Relaxed structures: K4ZnPAs

In K4ZnPAs, every K atom was replaced by Na, Rb or Cs. Each began in the structure of K4ZnPAs, and the atoms and the lattice relaxed within its symmetry.

K4ZnPAs (R3m), relaxed in revPBE+D3(BJ) (CP2K):
{"group": "R3m", "cell": {"a": 5.633, "c": 26.377}, "sites": [["As", "3a", 0, 0, 0.4141], ["K", "3a", 0, 0, 0.1171], ["K", "3a", 0, 0, 0.2894], ["K", "3a", 0, 0, 0.7076], ["K", "3a", 0, 0, 0.8843], ["P", "3a", 0, 0, 0.5857], ["Zn", "3a", 0, 0, 0.5018]]}

Na4ZnPAs (R3m), relaxed in PBEsol (VASP):
{"group": "R3m", "cell": {"a": 5.008, "c": 24.671}, "sites": [["As", "3a", 0, 0, 0.5909], ["Na", "3a", 0, 0, 0.1031], ["Na", "3a", 0, 0, 0.2928], ["Na", "3a", 0, 0, 0.7105], ["Na", "3a", 0, 0, 0.8948], ["P", "3a", 0, 0, 0.4096], ["Zn", "3a", 0, 0, 0.4984]]}

Rb4ZnPAs (R3m), relaxed in PBEsol (VASP):
{"group": "R3m", "cell": {"a": 5.874, "c": 26.981}, "sites": [["As", "3a", 0, 0, 0.4166], ["P", "3a", 0, 0, 0.5832], ["Rb", "3a", 0, 0, 0.1198], ["Rb", "3a", 0, 0, 0.2901], ["Rb", "3a", 0, 0, 0.7072], ["Rb", "3a", 0, 0, 0.8814], ["Zn", "3a", 0, 0, 0.5018]]}

Rb4ZnPAs (R3m), relaxed in revPBE+D3(BJ) (CP2K):
{"group": "R3m", "cell": {"a": 5.952, "c": 27.234}, "sites": [["As", "3a", 0, 0, 0.5836], ["P", "3a", 0, 0, 0.4166], ["Rb", "3a", 0, 0, 0.1191], ["Rb", "3a", 0, 0, 0.2921], ["Rb", "3a", 0, 0, 0.7107], ["Rb", "3a", 0, 0, 0.8798], ["Zn", "3a", 0, 0, 0.4981]]}

Cs4ZnPAs (R3m), relaxed in PBEsol (VASP):
{"group": "R3m", "cell": {"a": 6.113, "c": 27.543}, "sites": [["As", "3a", 0, 0, 0.4182], ["Cs", "3a", 0, 0, 0.1245], ["Cs", "3a", 0, 0, 0.2899], ["Cs", "3a", 0, 0, 0.7073], ["Cs", "3a", 0, 0, 0.8771], ["P", "3a", 0, 0, 0.5814], ["Zn", "3a", 0, 0, 0.5016]]}

Cs4ZnPAs (R3m), relaxed in revPBE+D3(BJ) (CP2K):
{"group": "R3m", "cell": {"a": 6.282, "c": 28.043}, "sites": [["As", "3a", 0, 0, 0.5813], ["Cs", "3a", 0, 0, 0.1233], ["Cs", "3a", 0, 0, 0.2921], ["Cs", "3a", 0, 0, 0.7106], ["Cs", "3a", 0, 0, 0.8757], ["P", "3a", 0, 0, 0.4188], ["Zn", "3a", 0, 0, 0.4981]]}

Rb4ZnPAs (R3m), held on the lattice of K4ZnPAs, relaxed in r2SCAN (VASP):
{"group": "R3m", "cell": {"a": 5.684, "c": 26.475}, "sites": [["As", "3a", 0, 0, 0.5841], ["P", "3a", 0, 0, 0.4166], ["Rb", "3a", 0, 0, 0.1214], ["Rb", "3a", 0, 0, 0.293], ["Rb", "3a", 0, 0, 0.7098], ["Rb", "3a", 0, 0, 0.8765], ["Zn", "3a", 0, 0, 0.4986]]}

Rb4ZnPAs (R3m), held on the lattice of K4ZnPAs, relaxed in PBEsol (VASP):
{"group": "R3m", "cell": {"a": 5.634, "c": 26.326}, "sites": [["As", "3a", 0, 0, 0.4152], ["P", "3a", 0, 0, 0.5841], ["Rb", "3a", 0, 0, 0.1223], ["Rb", "3a", 0, 0, 0.29], ["Rb", "3a", 0, 0, 0.7071], ["Rb", "3a", 0, 0, 0.8797], ["Zn", "3a", 0, 0, 0.5015]]}

Rb4ZnPAs (R3m), held on the lattice of K4ZnPAs, relaxed in revPBE+D3(BJ) (CP2K):
{"group": "R3m", "cell": {"a": 5.633, "c": 26.372}, "sites": [["As", "3a", 0, 0, 0.4147], ["P", "3a", 0, 0, 0.5845], ["Rb", "3a", 0, 0, 0.1237], ["Rb", "3a", 0, 0, 0.2895], ["Rb", "3a", 0, 0, 0.7073], ["Rb", "3a", 0, 0, 0.8787], ["Zn", "3a", 0, 0, 0.5015]]}
